WPt3In2 (P4/mmm)

This crystal was built from WNi3Zn2 (P4/mmm) by replacing Zn by Mg, then replacing Mg by In, then replacing Ni by Pt.

Our DFT code relaxed the cell in r2SCAN, with our DFT code's soft PAW datasets, plane waves to 500 eV, Gaussian smearing of 0.1 eV. A copy was also relaxed with the hybrid HSE06 (our DFT code), PBEsol (our DFT code) and the machine-learned potential PET-OMat-S.

Computing times, on virtual CPUs of a shared AMD EPYC server
Method | k-points | One run
r2SCAN (our DFT code) | 12×12×4 | 50 s on 1 CPU
r2SCAN (VASP) | 12×12×4 | not given
PBEsol (our DFT code) | 12×12×4 | 30 s on 1 CPU
LAK (VASP) | 12×12×4 | not given
SCAN+rVV10 (VASP) | 12×12×4 | not given
HSEsol (our DFT code) | 10×10×3 | 34 s on 4 CPUs
HSE06 (our DFT code) | 10×10×3 | 35 s on 4 CPUs
PET-OMat-S | n/a | under 1 s on 1 CPU
One run is the wall time to compute the 6-atom cell from scratch, at fixed geometry with those k-points, plus any analysis of its bands, orbitals and charges, which differs between methods.

HSE06 tends to make a metal's bands too wide and its moments too large, so a GGA is often nearer to measurement. The density of states is a broadened average over interpolated bands, and can be 20% or more from the value at the Fermi level itself.

Property | Method and value
Formation energy (eV/atom) | r2SCAN gives −0.298, HSE06 gives −0.362, PBEsol gives −0.273, PET-OMat-S gives −0.267
Volume per atom (Å³) | r2SCAN gives 16.79, HSE06 gives 16.66, PBEsol gives 16.55, PET-OMat-S gives 17.25
Bulk modulus (GPa) | HSE06 gives 199, PBEsol gives 196, PET-OMat-S gives 166
Density of states at E_F (states/eV per atom) | r2SCAN gives 0.54, HSE06 gives 0.46, PBEsol gives 0.57
Shear modulus (GPa) | PBEsol gives 47, PET-OMat-S gives 38
Debye temperature from elasticity (K) | PBEsol gives 221, PET-OMat-S gives 200

It has no band gap in r2SCAN, and the states at the Fermi level are mainly Pt d and W d. It has none in HSEsol or HSE06 either.

At 0 K, r2SCAN finds no imaginary vibration at the zone centre, though PET-OMat-S finds it unstable, with imaginary vibration in a supercell of 24 atoms (down to 65i cm⁻¹).

data_WPt3In2
_symmetry_space_group_name_H-M 'P4/mmm'
_symmetry_Int_Tables_number 123
_cell_length_a 2.912
_cell_length_b 2.912
_cell_length_c 11.882
_cell_angle_alpha 90
_cell_angle_beta 90
_cell_angle_gamma 90
loop_
_atom_site_label
_atom_site_fract_x
_atom_site_fract_y
_atom_site_fract_z
Pt1 0.5 0.5 0.5
Pt2 0.5 0.5 0.1548
In1 0 0 0.3299
W1 0 0 0